Relaxed structures: Mg3Hf4Zr2

Hydrostatic pressure was applied to Mg3Hf4Zr2. The atoms and the lattice relaxed at each pressure.

Mg3Hf4Zr2 (P-1), relaxed in r2SCAN (our DFT code):
{"group": "P-1", "cell": {"a": 5.553, "b": 5.558, "c": 7.912, "alpha": 96.75, "beta": 96.7, "gamma": 119.91}, "sites": [["Hf", "2i", 0.1122, 0.4451, 0.3437], ["Hf", "2i", 0.2155, 0.2182, 0.6564], ["Mg", "1a", 0, 0, 0], ["Mg", "2i", 0.3322, 0.6644, 0.0005], ["Zr", "2i", 0.4485, 0.1174, 0.3435]]}

Mg3Hf4Zr2 (P-1), relaxed in AM05 (VASP):
{"group": "P-1", "cell": {"a": 5.497, "b": 5.497, "c": 7.86, "alpha": 96.7, "beta": 96.71, "gamma": 119.93}, "sites": [["Hf", "2i", 0.218, 0.2161, 0.6558], ["Hf", "2i", 0.4457, 0.1125, 0.3442], ["Mg", "1a", 0, 0, 0], ["Mg", "2i", 0.3348, 0.6674, 0.9996], ["Zr", "2i", 0.1171, 0.4484, 0.3437]]}

Mg3Hf4Zr2 (P-1), relaxed in SG4 (VASP):
{"group": "P-1", "cell": {"a": 5.506, "b": 5.508, "c": 7.865, "alpha": 96.72, "beta": 96.71, "gamma": 119.94}, "sites": [["Hf", "2i", 0.1126, 0.4457, 0.3439], ["Hf", "2i", 0.2163, 0.2181, 0.6561], ["Mg", "1a", 0, 0, 0], ["Mg", "2i", 0.3326, 0.6652, 0.0004], ["Zr", "2i", 0.4483, 0.1168, 0.3434]]}

Mg3Hf4Zr2 (P-1), relaxed in r2SCAN+SOC (our DFT code):
{"group": "P-1", "cell": {"a": 5.551, "b": 5.553, "c": 7.908, "alpha": 96.75, "beta": 96.72, "gamma": 119.92}, "sites": [["Hf", "2i", 0.1118, 0.4449, 0.3436], ["Hf", "2i", 0.2156, 0.2183, 0.6565], ["Mg", "1a", 0, 0, 0], ["Mg", "2i", 0.3321, 0.6642, 0.0005], ["Zr", "2i", 0.4484, 0.1178, 0.3436]]}

Mg3Hf4Zr2 (P-1), relaxed in HISS (our DFT code):
{"group": "P-1", "cell": {"a": 5.582, "b": 5.583, "c": 7.917, "alpha": 96.74, "beta": 96.79, "gamma": 119.88}, "sites": [["Hf", "2i", 0.1132, 0.4465, 0.3446], ["Hf", "2i", 0.216, 0.2177, 0.6554], ["Mg", "1a", 0, 0, 0], ["Mg", "2i", 0.3324, 0.6649, 0.0002], ["Zr", "2i", 0.4486, 0.1171, 0.344]]}

Mg3Hf4Zr2 (P-1), at 1 GPa, relaxed in r2SCAN (our DFT code):
{"group": "P-1", "cell": {"a": 5.533, "b": 5.535, "c": 7.877, "alpha": 96.73, "beta": 96.74, "gamma": 119.93}, "sites": [["Hf", "2i", 0.1118, 0.445, 0.3432], ["Hf", "2i", 0.2159, 0.2183, 0.6569], ["Mg", "1a", 0, 0, 0], ["Mg", "2i", 0.3322, 0.6644, 0.0005], ["Zr", "2i", 0.4481, 0.1171, 0.343]]}

Mg3Hf4Zr2 (P-1), at 1 GPa, relaxed in PBEsol (our DFT code):
{"group": "P-1", "cell": {"a": 5.474, "b": 5.477, "c": 7.82, "alpha": 96.73, "beta": 96.69, "gamma": 119.94}, "sites": [["Hf", "2i", 0.1123, 0.4453, 0.3432], ["Hf", "2i", 0.2164, 0.2184, 0.6569], ["Mg", "1a", 0, 0, 0], ["Mg", "2i", 0.3325, 0.6651, 0.0004], ["Zr", "2i", 0.4482, 0.1167, 0.343]]}

Mg3Hf4Zr2 (P-1), at 1 GPa, relaxed in SG4 (VASP):
{"group": "P-1", "cell": {"a": 5.484, "b": 5.485, "c": 7.831, "alpha": 96.71, "beta": 96.72, "gamma": 119.94}, "sites": [["Hf", "2i", 0.1124, 0.4456, 0.3434], ["Hf", "2i", 0.2165, 0.2183, 0.6567], ["Mg", "1a", 0, 0, 0], ["Mg", "2i", 0.3326, 0.6652, 0.0004], ["Zr", "2i", 0.4481, 0.1167, 0.3429]]}

Mg3Hf4Zr2 (P-1), at 1 GPa, relaxed in HSE06 (our DFT code):
{"group": "P-1", "cell": {"a": 5.557, "b": 5.562, "c": 7.877, "alpha": 96.78, "beta": 96.77, "gamma": 119.9}, "sites": [["Hf", "2i", 0.113, 0.4459, 0.3437], ["Hf", "2i", 0.2163, 0.2182, 0.6564], ["Mg", "1a", 0, 0, 0], ["Mg", "2i", 0.3326, 0.6653, 0.0002], ["Zr", "2i", 0.4484, 0.1168, 0.3434]]}

Mg3Hf4Zr2 (P-1), at 1 GPa, relaxed in HISS (our DFT code):
{"group": "P-1", "cell": {"a": 5.56, "b": 5.563, "c": 7.879, "alpha": 96.75, "beta": 96.77, "gamma": 119.85}, "sites": [["Hf", "2i", 0.1133, 0.4465, 0.3441], ["Hf", "2i", 0.2159, 0.2177, 0.6559], ["Mg", "1a", 0, 0, 0], ["Mg", "2i", 0.3324, 0.6648, 0.0002], ["Zr", "2i", 0.4488, 0.1169, 0.3435]]}

Mg3Hf4Zr2 (P-1), at 2 GPa, relaxed in r2SCAN (our DFT code):
{"group": "P-1", "cell": {"a": 5.512, "b": 5.514, "c": 7.844, "alpha": 96.73, "beta": 96.74, "gamma": 119.93}, "sites": [["Hf", "2i", 0.1117, 0.4449, 0.3427], ["Hf", "2i", 0.2161, 0.2185, 0.6574], ["Mg", "1a", 0, 0, 0], ["Mg", "2i", 0.3322, 0.6644, 0.0005], ["Zr", "2i", 0.448, 0.117, 0.3425]]}

Mg3Hf4Zr2 (P-1), at 2 GPa, relaxed in PBEsol (our DFT code):
{"group": "P-1", "cell": {"a": 5.453, "b": 5.454, "c": 7.79, "alpha": 96.71, "beta": 96.7, "gamma": 119.94}, "sites": [["Hf", "2i", 0.1121, 0.4452, 0.3427], ["Hf", "2i", 0.2166, 0.2185, 0.6574], ["Mg", "1a", 0, 0, 0], ["Mg", "2i", 0.3325, 0.6651, 0.0004], ["Zr", "2i", 0.448, 0.1166, 0.3424]]}

Mg3Hf4Zr2 (P-1), at 2 GPa, relaxed in SG4 (VASP):
{"group": "P-1", "cell": {"a": 5.463, "b": 5.464, "c": 7.8, "alpha": 96.71, "beta": 96.72, "gamma": 119.94}, "sites": [["Hf", "2i", 0.1123, 0.4455, 0.3429], ["Hf", "2i", 0.2168, 0.2184, 0.6572], ["Mg", "1a", 0, 0, 0], ["Mg", "2i", 0.3326, 0.6652, 0.0004], ["Zr", "2i", 0.4479, 0.1165, 0.3424]]}

Mg3Hf4Zr2 (P-1), at 2 GPa, relaxed in HSE06 (our DFT code):
{"group": "P-1", "cell": {"a": 5.536, "b": 5.541, "c": 7.843, "alpha": 96.78, "beta": 96.76, "gamma": 119.9}, "sites": [["Hf", "2i", 0.113, 0.4459, 0.3432], ["Hf", "2i", 0.2165, 0.2184, 0.6569], ["Mg", "1a", 0, 0, 0], ["Mg", "2i", 0.3326, 0.6653, 0.0002], ["Zr", "2i", 0.4483, 0.1166, 0.3429]]}

Mg3Hf4Zr2 (P-1), at 2 GPa, relaxed in HISS (our DFT code):
{"group": "P-1", "cell": {"a": 5.54, "b": 5.543, "c": 7.845, "alpha": 96.75, "beta": 96.78, "gamma": 119.86}, "sites": [["Hf", "2i", 0.1131, 0.4464, 0.3436], ["Hf", "2i", 0.2161, 0.2178, 0.6564], ["Mg", "1a", 0, 0, 0], ["Mg", "2i", 0.3324, 0.6648, 0.0002], ["Zr", "2i", 0.4485, 0.1167, 0.343]]}

Mg3Hf4Zr2 (P-1), at 3 GPa, relaxed in r2SCAN (our DFT code):
{"group": "P-1", "cell": {"a": 5.492, "b": 5.493, "c": 7.813, "alpha": 96.72, "beta": 96.75, "gamma": 119.93}, "sites": [["Hf", "2i", 0.1115, 0.4448, 0.3422], ["Hf", "2i", 0.2163, 0.2186, 0.6579], ["Mg", "1a", 0, 0, 0], ["Mg", "2i", 0.3322, 0.6645, 0.0005], ["Zr", "2i", 0.4478, 0.1169, 0.3421]]}

Mg3Hf4Zr2 (P-1), at 3 GPa, relaxed in PBEsol (our DFT code):
{"group": "P-1", "cell": {"a": 5.432, "b": 5.433, "c": 7.76, "alpha": 96.72, "beta": 96.71, "gamma": 119.96}, "sites": [["Hf", "2i", 0.1119, 0.445, 0.3422], ["Hf", "2i", 0.2169, 0.2188, 0.6579], ["Mg", "1a", 0, 0, 0], ["Mg", "2i", 0.3326, 0.6652, 0.0004], ["Zr", "2i", 0.4477, 0.1164, 0.342]]}

Mg3Hf4Zr2 (P-1), at 3 GPa, relaxed in SG4 (VASP):
{"group": "P-1", "cell": {"a": 5.443, "b": 5.443, "c": 7.77, "alpha": 96.69, "beta": 96.73, "gamma": 119.94}, "sites": [["Hf", "2i", 0.1121, 0.4454, 0.3424], ["Hf", "2i", 0.2169, 0.2185, 0.6577], ["Mg", "1a", 0, 0, 0], ["Mg", "2i", 0.3326, 0.6653, 0.0004], ["Zr", "2i", 0.4477, 0.1164, 0.342]]}

Mg3Hf4Zr2 (P-1), at 3 GPa, relaxed in HSE06 (our DFT code):
{"group": "P-1", "cell": {"a": 5.516, "b": 5.521, "c": 7.81, "alpha": 96.78, "beta": 96.77, "gamma": 119.9}, "sites": [["Hf", "2i", 0.1128, 0.4457, 0.3427], ["Hf", "2i", 0.2167, 0.2185, 0.6574], ["Mg", "1a", 0, 0, 0], ["Mg", "2i", 0.3326, 0.6653, 0.0002], ["Zr", "2i", 0.4481, 0.1164, 0.3424]]}

Mg3Hf4Zr2 (P-1), at 3 GPa, relaxed in HISS (our DFT code):
{"group": "P-1", "cell": {"a": 5.522, "b": 5.523, "c": 7.812, "alpha": 96.75, "beta": 96.79, "gamma": 119.86}, "sites": [["Hf", "2i", 0.1129, 0.4463, 0.3431], ["Hf", "2i", 0.2164, 0.218, 0.6569], ["Mg", "1a", 0, 0, 0], ["Mg", "2i", 0.3324, 0.6649, 0.0003], ["Zr", "2i", 0.4483, 0.1166, 0.3426]]}

Mg3Hf4Zr2 (P-1), at 4 GPa, relaxed in r2SCAN (our DFT code):
{"group": "P-1", "cell": {"a": 5.472, "b": 5.473, "c": 7.784, "alpha": 96.73, "beta": 96.74, "gamma": 119.94}, "sites": [["Hf", "2i", 0.1113, 0.4445, 0.3417], ["Hf", "2i", 0.2165, 0.2189, 0.6583], ["Mg", "1a", 0, 0, 0], ["Mg", "2i", 0.3323, 0.6645, 0.0006], ["Zr", "2i", 0.4477, 0.1167, 0.3417]]}

Mg3Hf4Zr2 (P-1), at 4 GPa, relaxed in PBEsol (our DFT code):
{"group": "P-1", "cell": {"a": 5.412, "b": 5.413, "c": 7.732, "alpha": 96.7, "beta": 96.72, "gamma": 119.95}, "sites": [["Hf", "2i", 0.1117, 0.4449, 0.3417], ["Hf", "2i", 0.2171, 0.2189, 0.6584], ["Mg", "1a", 0, 0, 0], ["Mg", "2i", 0.3326, 0.6652, 0.0005], ["Zr", "2i", 0.4475, 0.1163, 0.3415]]}

Mg3Hf4Zr2 (P-1), at 4 GPa, relaxed in AM05 (VASP):
{"group": "P-1", "cell": {"a": 5.412, "b": 5.413, "c": 7.739, "alpha": 96.72, "beta": 96.69, "gamma": 119.96}, "sites": [["Hf", "2i", 0.2187, 0.217, 0.6579], ["Hf", "2i", 0.445, 0.1117, 0.3422], ["Mg", "1a", 0, 0, 0], ["Mg", "2i", 0.3347, 0.6673, 0.9996], ["Zr", "2i", 0.1165, 0.4476, 0.3419]]}

Mg3Hf4Zr2 (P-1), at 4 GPa, relaxed in SG4 (VASP):
{"group": "P-1", "cell": {"a": 5.423, "b": 5.424, "c": 7.743, "alpha": 96.71, "beta": 96.72, "gamma": 119.96}, "sites": [["Hf", "2i", 0.1119, 0.4451, 0.3419], ["Hf", "2i", 0.2172, 0.2188, 0.6582], ["Mg", "1a", 0, 0, 0], ["Mg", "2i", 0.3326, 0.6653, 0.0004], ["Zr", "2i", 0.4475, 0.1162, 0.3416]]}

Mg3Hf4Zr2 (P-1), at 4 GPa, relaxed in r2SCAN+SOC (our DFT code):
{"group": "P-1", "cell": {"a": 5.469, "b": 5.469, "c": 7.78, "alpha": 96.74, "beta": 96.74, "gamma": 119.94}, "sites": [["Hf", "2i", 0.1111, 0.4443, 0.3416], ["Hf", "2i", 0.2164, 0.2189, 0.6585], ["Mg", "1a", 0, 0, 0], ["Mg", "2i", 0.3322, 0.6643, 0.0006], ["Zr", "2i", 0.4477, 0.1171, 0.3418]]}

Mg3Hf4Zr2 (P-1), at 4 GPa, relaxed in HSE06 (our DFT code):
{"group": "P-1", "cell": {"a": 5.497, "b": 5.501, "c": 7.78, "alpha": 96.78, "beta": 96.79, "gamma": 119.92}, "sites": [["Hf", "2i", 0.1126, 0.4455, 0.3422], ["Hf", "2i", 0.217, 0.2187, 0.6579], ["Mg", "1a", 0, 0, 0], ["Mg", "2i", 0.3326, 0.6653, 0.0003], ["Zr", "2i", 0.4478, 0.1162, 0.342]]}

Mg3Hf4Zr2 (P-1), at 4 GPa, relaxed in HISS (our DFT code):
{"group": "P-1", "cell": {"a": 5.502, "b": 5.506, "c": 7.781, "alpha": 96.78, "beta": 96.77, "gamma": 119.87}, "sites": [["Hf", "2i", 0.1129, 0.446, 0.3427], ["Hf", "2i", 0.2164, 0.2182, 0.6574], ["Mg", "1a", 0, 0, 0], ["Mg", "2i", 0.3324, 0.6649, 0.0003], ["Zr", "2i", 0.4483, 0.1163, 0.3422]]}

Mg3Hf4Zr2 (P-1), at 4 GPa, relaxed in rev-vdW-DF2 (CP2K):
{"group": "P-1", "cell": {"a": 5.456, "b": 5.459, "c": 7.829, "alpha": 96.75, "beta": 96.65, "gamma": 119.94}, "sites": [["Hf", "2i", 0.1127, 0.4462, 0.3431], ["Hf", "2i", 0.2164, 0.2179, 0.6571], ["Mg", "1a", 0, 0, 0], ["Mg", "2i", 0.3335, 0.6669, 0.0045], ["Zr", "2i", 0.4486, 0.1177, 0.3425]]}
